Sr2PtAuIn12 (I4/mmm)

This crystal was modelled from SrPtAl6 (P4/mmm) by replacing 50% of the Pt by Au in an ordered pattern, then replacing Al by In.

r2SCAN: meta-GGA DFT (our DFT code), gave the structure
HSE06: hybrid DFT (our DFT code), relaxed for itself
PBEsol: plane-wave DFT (our DFT code), relaxed for itself

Computing times, on virtual CPUs of a shared AMD EPYC server
Method | k-points | One run
r2SCAN (our DFT code) | 5×5×5 | 1.9 min on 1 CPU
PBEsol (our DFT code) | 5×5×5 | 67 s on 1 CPU
mBEEF (VASP) | 5×5×5 | not given
r2SCAN+SOC (our DFT code) | 5×5×5 | 2.3 min on 6 CPUs
HSE06 (our DFT code) | 5×5×5 | 2.6 min on 16 CPUs
HSE03 (our DFT code) | 5×5×5 | 2.6 min on 16 CPUs
One run is the wall time to compute the 16-atom cell from scratch, at fixed geometry with those k-points, plus any analysis of its bands, orbitals and charges, which differs between methods.

r2SCAN: This metal's shear constants change too much with the k-mesh or smearing to give. HSE06 tends to make a metal's bands too wide and its moments too large, so a GGA is often nearer to measurement. The density of states is a broadened average over interpolated bands, and can be 20% or more from the value at the Fermi level itself.

The crystal is tetragonal (I4/mmm). Its primitive cell in POSCAR format:
Sr2PtAuIn12
1.0
-4.7861 4.7861 0
-4.7861 -4.7861 0
4.7861 0 9.2113
In Sr Au Pt
12 2 1 1
Direct
0.075 0.575 0.1499
0.575 0.075 0.1499
0.425 0.925 0.8501
0.925 0.425 0.8501
0.4223 0.9116 0.3339
0.9116 0.4223 0.3339
0.5884 0.0777 0.6661
0.0777 0.5884 0.6661
0.9116 0.9116 0.3339
0.4223 0.4223 0.3339
0.0777 0.0777 0.6661
0.5884 0.5884 0.6661
0.004 0.004 0.008
0.496 0.496 0.992
0.25 0.25 0.5
0.75 0.75 0.5

At 0 K, PBEsol finds no imaginary vibration at the zone centre, though the machine-learned potential PET-OMAD-S finds a vibration that is very soft or unstable.

Property | r2SCAN | HSE06 | PBEsol
Formation energy (eV/atom) | −0.420 | −0.378 | −0.326
Volume per atom (Å³) | 26.38 | 26.48 | 25.79
Bulk modulus (GPa) | 54 | 51 | 54
Density of states within 0.4 eV of E_F (states/eV per atom) | 0.30 | 0.28 | 0.32

It has no band gap in r2SCAN, and the states at the Fermi level are mainly In p and In s. It has none in HSE06 or HSE03 either.